Relaxed structures: ScPd2Ni

One point defect at a time was put into ScPd2Ni: Ni vacancy; Pd-on-Ni antisite; Pd vacancy. The perfect cell has 32 atoms. Its lattice was held, and the atoms relaxed.

ScPd2Ni (P4/mmm), spin-polarized, relaxed in r2SCAN (doubtful):
{"group": "P4/mmm", "cell": {"a": 3.943, "c": 3.768}, "sites": [["Ni", "1c", 0.5, 0.5, 0], ["Pd", "2e", 0, 0.5, 0.5], ["Sc", "1a", 0, 0, 0]]}

A neutral Ni vacancy in ScPd2Ni (P4/mmm), 32-atom cell, spin-polarized, relaxed in PBEsol:
{"group": "I4/mmm", "cell": {"a": 7.811, "c": 15.034}, "sites": [["Ni", "2a", 0, 0, 0], ["Ni", "4c", 0, 0.5, 0], ["Ni", "4d", 0, 0.5, 0.25], ["Ni", "4e", 0, 0, 0.2494], ["Pd", "16n", 0, 0.2496, 0.3735], ["Pd", "16n", 0, 0.2503, 0.1237], ["Sc", "8f", 0.25, 0.25, 0.25], ["Sc", "8h", 0.2463, 0.2463, 0.5]]}

A neutral Ni vacancy in ScPd2Ni (P4/mmm), 32-atom cell, spin-polarized, relaxed in r2SCAN (doubtful):
{"group": "I4/mmm", "cell": {"a": 7.886, "c": 15.074}, "sites": [["Ni", "2a", 0, 0, 0], ["Ni", "4c", 0, 0.5, 0], ["Ni", "4d", 0, 0.5, 0.25], ["Ni", "4e", 0, 0, 0.2495], ["Pd", "16n", 0, 0.2495, 0.3735], ["Pd", "16n", 0, 0.2504, 0.1238], ["Sc", "8f", 0.25, 0.25, 0.25], ["Sc", "8h", 0.2466, 0.2466, 0.5]]}

A neutral Pd-on-Ni antisite in ScPd2Ni (P4/mmm), 32-atom cell, spin-polarized, relaxed in PBEsol:
{"group": "I4/mmm", "cell": {"a": 7.811, "c": 15.034}, "sites": [["Ni", "2a", 0, 0, 0], ["Ni", "4c", 0, 0.5, 0], ["Ni", "4d", 0, 0.5, 0.25], ["Ni", "4e", 0, 0, 0.2499], ["Pd", "2b", 0, 0, 0.5], ["Pd", "16n", 0, 0.2492, 0.125], ["Pd", "16n", 0, 0.2532, 0.3726], ["Sc", "8f", 0.25, 0.25, 0.25], ["Sc", "8h", 0.2489, 0.2489, 0]]}

A neutral Pd-on-Ni antisite in ScPd2Ni (P4/mmm), 32-atom cell, spin-polarized, relaxed in r2SCAN (doubtful):
{"group": "I4/mmm", "cell": {"a": 7.886, "c": 15.074}, "sites": [["Ni", "2a", 0, 0, 0], ["Ni", "4c", 0, 0.5, 0], ["Ni", "4d", 0, 0.5, 0.25], ["Ni", "4e", 0, 0, 0.2498], ["Pd", "2b", 0, 0, 0.5], ["Pd", "16n", 0, 0.2492, 0.125], ["Pd", "16n", 0, 0.2533, 0.3723], ["Sc", "8f", 0.25, 0.25, 0.25], ["Sc", "8h", 0.2492, 0.2492, 0]]}

A neutral Pd vacancy in ScPd2Ni (P4/mmm), 32-atom cell, spin-polarized, relaxed in PBEsol:
{"group": "Immm", "cell": {"a": 7.811, "b": 7.811, "c": 15.034}, "sites": [["Ni", "8l", 0, 0.2515, 0.3766], ["Ni", "8l", 0, 0.2565, 0.1265], ["Pd", "2b", 0, 0.5, 0.5], ["Pd", "2c", 0, 0, 0.5], ["Pd", "2d", 0, 0.5, 0], ["Pd", "4i", 0, 0, 0.2497], ["Pd", "4j", 0, 0.5, 0.2563], ["Pd", "8k", 0.25, 0.25, 0.25], ["Pd", "8n", 0.2437, 0.2485, 0], ["Sc", "8m", 0.2377, 0, 0.1209], ["Sc", "8m", 0.2492, 0.5, 0.1262]]}

A neutral Pd vacancy in ScPd2Ni (P4/mmm), 32-atom cell, spin-polarized, relaxed in r2SCAN (doubtful):
{"group": "Immm", "cell": {"a": 7.886, "b": 7.886, "c": 15.074}, "sites": [["Ni", "8l", 0, 0.251, 0.3766], ["Ni", "8l", 0, 0.2561, 0.1263], ["Pd", "2b", 0, 0.5, 0.5], ["Pd", "2c", 0, 0, 0.5], ["Pd", "2d", 0, 0.5, 0], ["Pd", "4i", 0, 0, 0.2494], ["Pd", "4j", 0, 0.5, 0.2564], ["Pd", "8k", 0.25, 0.25, 0.25], ["Pd", "8n", 0.2437, 0.2483, 0], ["Sc", "8m", 0.238, 0, 0.1211], ["Sc", "8m", 0.2489, 0.5, 0.1263]]}
